Relaxed structures: BP

In BP, every P atom was replaced by As or Sb. Each began in the structure of BP, and the atoms and the lattice relaxed within its symmetry.

BSb (F-43m), relaxed in PBEsol (GPAW):
{"group": "F-43m", "cell": {"a": 5.212}, "sites": [["B", "4a", 0, 0, 0], ["Sb", "4c", 0.25, 0.25, 0.25]]}

BAs (F-43m), held on the lattice of BP, relaxed in r2SCAN (VASP):
{"group": "F-43m", "cell": {"a": 4.532}, "sites": [["As", "4d", 0.25, 0.25, 0.75], ["B", "4a", 0, 0, 0]]}

BAs (F-43m), held on the lattice of BP, relaxed in PBE (ABINIT):
{"group": "F-43m", "cell": {"a": 4.547}, "sites": [["As", "4d", 0.25, 0.25, 0.75], ["B", "4a", 0, 0, 0]]}
